Relaxed structures: YScN2

In YScN2, every Sc atom was replaced by Al, Ga or In. Each began in the structure of YScN2, and the atoms and the lattice relaxed within its symmetry.

YInN2 (P-3m1), held on the lattice of YScN2, relaxed in PBEsol (VASP):
{"group": "P-3m1", "cell": {"a": 3.303, "c": 16.167}, "sites": [["In", "1b", 0, 0, 0.5], ["In", "2d", "1/3", "2/3", 0.6624], ["N", "2c", 0, 0, 0.2567], ["N", "2d", "1/3", "2/3", 0.4188], ["N", "2d", "1/3", "2/3", 0.9132], ["Y", "1a", 0, 0, 0], ["Y", "2d", "1/3", "2/3", 0.1741]]}
